Monoclinic Sc6TaNbO14 from first principles

This crystal was derived from Sc3TaO7 (C2221; itself made from Y3TaO7 by substitution) by replacing 50% of the Ta by Nb in an ordered pattern.

Structure relaxed by r2SCAN in the program VASP. Also run on that structure: the hybrid PBEsol0 (VASP). Relaxed separately: PBE (VASP).

Computing times, on virtual CPUs of a shared server
Method | k-points | One run
r2SCAN (VASP) | 4×4×3 | 3.5 min on 6 CPUs
PBE (VASP) | 4×4×3 | 4.1 min on 2 CPUs
PBEsol0 (VASP) | 2×2×2 | 11 min on 8 CPUs
One run is the wall time to compute the 22-atom cell from scratch, at fixed geometry with those k-points, plus any analysis of its bands, orbitals and charges, which differs between methods.

A machine-learned potential finds that this structure, once disturbed, distorts and gains at least 19 meV per atom.

Monoclinic, C2 (No. 5), with a = 10.034 Å, b = 7.241 Å, c = 7.091 Å, β = 90.1°
O 4c (0.0834, 0.001, 0.750), 4c (0.1446, 0.500, 0.249), 4c (0.1262, 0.499, 0.750), 4c (0.1256, 0.785, 0.024), 4c (0.1253, 0.215, 0.472), 4c (0.3674, 0.318, 0.556), 4c (0.1325, 0.179, 0.059)
Sc 4c (0.2356, 0.231, 0.760), 4c (0.2664, 0.270, 0.261), 2a (0, 0.547, 0), 2b (0, 0.454, 1/2)
Nb 2a (0, 0.005, 0)
Ta 2b (0, 0.998, 1/2)

Property | r2SCAN | PBEsol0 | PBE
Band gap (eV) | 3.53 | 5.34 | 3.10
Formation energy (eV/atom) | −3.565 | n/a | −3.246
Volume per atom (Å³) | 11.71 | n/a | 11.96
Harmonic-mean electron mass (m_e) | 1.795 | n/a | 1.570
Harmonic-mean hole mass (m_e) | 1.90 | n/a | n/a

In r2SCAN the gap is indirect; the valence edge is mainly O p; the conduction edge is mainly Nb d and Ta d.

At 0 K, the machine-learned potential MACE-MPA-0+D3(BJ) finds it unstable, with imaginary vibration at the zone centre (down to 56i cm⁻¹).